Relaxed structures: Fe2GaAs

Films of Fe2GaAs with (100) faces were cut to different thicknesses. Each has the bulk's composition, and bare surfaces. Indices refer to the conventional cell of the ordered crystal (P21). The in-plane lattice was held at the bulk's, and all atoms relaxed.

The (100) surface of Fe2GaAs (P21), 4.5 Å film, relaxed in LDA (VASP) (doubtful):
8
Lattice="4.5397 0 0 0 4.5872 0 0 0 16.7839" pbc="T T F"
Ga 0.327 2.47 6.825
As 1.938 0.177 6.898
Fe 2.648 2.47 7.644
Fe 4.167 0.177 7.659
Fe 1.897 0.177 9.125
Fe 0.379 2.47 9.14
As 4.208 0.177 9.886
Ga 2.596 2.47 9.959

The (100) surface of Fe2GaAs (P21), 9.1 Å film, relaxed in LDA (VASP) (doubtful):
16
Lattice="4.5397 0 0 0 4.5872 0 0 0 21.3219" pbc="T T F"
Ga 0.346 3.421 6.28
Fe 2.643 3.177 6.992
As 1.825 1 7.204
Fe 4.072 0.759 7.944
As 3.984 3.134 8.822
Fe 1.686 4.04 8.955
Ga 2.953 0.956 10.165
Fe 0.652 1.914 10.29
Fe 2.922 3.203 11.032
Ga 0.683 4.162 11.157
Fe 3.956 1.077 12.367
As 1.714 1.984 12.5
Fe 1.802 4.358 13.378
As 4.095 4.118 14.118
Fe 0.373 1.94 14.33
Ga 2.616 1.696 15.042

The (100) surface of Fe2GaAs (P21), 13.6 Å film, relaxed in LDA (VASP) (doubtful):
24
Lattice="4.5397 0 0 0 4.5872 0 0 0 25.8599" pbc="T T F"
Ga 0.389 3.479 6.344
Fe 2.681 3.196 6.947
As 1.829 1.054 7.219
Fe 4.074 0.78 7.939
As 3.878 3.17 8.857
Fe 1.675 4.118 8.961
Ga 3 0.97 10.216
Fe 0.682 1.929 10.172
Ga 0.697 4.183 11.072
Fe 2.878 3.178 11.222
Fe 3.918 0.981 12.439
As 1.536 1.831 12.497
As 3.806 3.463 13.363
Fe 1.648 4.313 13.421
Fe 0.608 2.116 14.638
Ga 2.967 1.111 14.788
Ga 0.73 4.324 15.644
Fe 2.952 3.365 15.688
Fe 3.945 1.176 16.899
As 1.608 2.124 17.003
Fe 1.804 4.514 17.921
As 4.099 4.24 18.641
Fe 0.411 2.098 18.913
Ga 2.659 1.815 19.516
